Relaxed structures: LaYCu2Sb4

Biaxial strain was applied to LaYCu2Sb4 in the (110) plane. Positive strain is tensile. The atoms and the rest of the lattice relaxed, so that the only stress is the imposed one.

LaYCu2Sb4 (P4mm), -2.4% biaxial strain in the (110) plane, relaxed in PBEsol:
{"group": "Cmm2", "cell": {"a": 5.923, "b": 6.174, "c": 9.735}, "sites": [["Cu", "4c", 0.25, 0.25, 0.5067], ["La", "2a", 0, 0, 0.2493], ["Sb", "2a", 0, 0, 0.6616], ["Sb", "2b", 0, 0.5, 0.3513], ["Sb", "4c", 0.25, 0.25, 0.99], ["Y", "2b", 0, 0.5, 0.7445]]}

LaYCu2Sb4 (P4mm), -1.2% biaxial strain in the (110) plane, relaxed in PBEsol:
{"group": "Cmm2", "cell": {"a": 5.996, "b": 6.114, "c": 9.855}, "sites": [["Cu", "4c", 0.25, 0.25, 0.5066], ["La", "2a", 0, 0, 0.2491], ["Sb", "2a", 0, 0, 0.661], ["Sb", "2b", 0, 0.5, 0.352], ["Sb", "4c", 0.25, 0.25, 0.9899], ["Y", "2b", 0, 0.5, 0.7448]]}

LaYCu2Sb4 (P4mm), +1.2% biaxial strain in the (110) plane, relaxed in PBEsol:
{"group": "Cmm2", "cell": {"a": 6.03, "b": 6.142, "c": 10.094}, "sites": [["Cu", "4c", 0.25, 0.25, 0.4934], ["La", "2a", 0, 0, 0.7518], ["Sb", "2a", 0, 0, 0.3411], ["Sb", "2b", 0, 0.5, 0.6457], ["Sb", "4c", 0.25, 0.25, 0.0103], ["Y", "2b", 0, 0.5, 0.2541]]}

LaYCu2Sb4 (P4mm), +2.4% biaxial strain in the (110) plane, relaxed in PBEsol:
{"group": "Cmm2", "cell": {"a": 5.993, "b": 6.214, "c": 10.214}, "sites": [["Cu", "4c", 0.25, 0.25, 0.4933], ["La", "2a", 0, 0, 0.7526], ["Sb", "2a", 0, 0, 0.3422], ["Sb", "2b", 0, 0.5, 0.6443], ["Sb", "4c", 0.25, 0.25, 0.0105], ["Y", "2b", 0, 0.5, 0.2534]]}

LaYCu2Sb4 (P4mm), +2.4% biaxial strain in the (110) plane, other dimensions held, relaxed in PBEsol:
{"group": "Cmm2", "cell": {"a": 6.069, "b": 6.214, "c": 10.214}, "sites": [["Cu", "4c", 0.25, 0.25, 0.4933], ["La", "2a", 0, 0, 0.7516], ["Sb", "2a", 0, 0, 0.3429], ["Sb", "2b", 0, 0.5, 0.644], ["Sb", "4c", 0.25, 0.25, 0.0105], ["Y", "2b", 0, 0.5, 0.254]]}
